CdBe5S4Te2 (P3m1)

CdBe5S4Te2 was derived from CdZn5S4Te2 (P3m1; itself made from ZnS by substitution) by replacing Zn by Be.

How was it computed?
We optimised the atoms and lattice with plane-wave r2SCAN in our DFT code, keeping the symmetry. For comparison we relaxed it with the hybrid HSE06 (VASP) and PBEsol (our DFT code).

Computing times, on virtual CPUs of a shared AMD EPYC server
Method | k-points | One run
r2SCAN (our DFT code) | 8×8×2 | 51 s on 1 CPU
PBEsol (our DFT code) | 8×8×2 | 26 s on 1 CPU
TASK (VASP) | 8×8×2 | not given
SCAN (VASP) | 8×8×2 | not given
r2SCANh (our DFT code) | 4×4×1 | 58 s on 1 CPU
HSE06 (VASP) | 4×4×1 | not given
HSE06 (our DFT code) | 4×4×1 | 35 s on 1 CPU
One run is the wall time to compute the 12-atom cell from scratch, at fixed geometry with those k-points, plus any analysis of its bands, orbitals and charges, which differs between methods. Semilocal runs correct the energies, forces and stresses of r2SCANh (our DFT code), HSE06 (VASP) and HSE06 (our DFT code) for a coarse k-mesh, and a single run's time leaves them out.

Spin-orbit coupling is left out of the properties listed below, though the crystal holds Te. The formation energy's elemental references include the S8 molecule. The HSE06 k-mesh is coarse, which can put its gap about 0.1 eV off.

Where are the atoms?
The crystal is trigonal (P3m1). Its primitive cell in fractional coordinates:
a, b, c = 3.74, 3.74, 18.657 Å; α, β, γ = 90°, 90°, 120°
S 0.3333 0.6667 0.1283
S 0.6667 0.3333 0.6357
S 0.3333 0.6667 0.7835
S 0.6667 0.3333 0.9294
Be 0.6667 0.3333 0.161
Be 0.3333 0.6667 0.3424
Be 0.6667 0.3333 0.5237
Be 0.3333 0.6667 0.671
Be 0.6667 0.3333 0.8176
Cd 0.3333 0.6667 0.9933
Te 0.6667 0.3333 0.2923
Te 0.3333 0.6667 0.4718

What does the calculation predict?
Property | r2SCAN | HSE06 | PBEsol
Band gap (eV) | 1.60 | 2.08 | 1.26
Formation energy (eV/atom) | −0.776 | −0.736 | −0.655
Volume per atom (Å³) | 18.83 | 18.66 | 18.36
Bulk modulus (GPa) | n/a | n/a | 72
Harmonic-mean electron mass (m_e) | 0.500 | 0.481 | 0.432

In r2SCAN the gap is direct; the valence edge is mainly Te p. TASK in the program VASP disagrees on the harmonic-mean electron mass, giving 0.651 m_e.

What is known of its stability?
At 0 K, r2SCAN finds no imaginary vibration at the zone centre.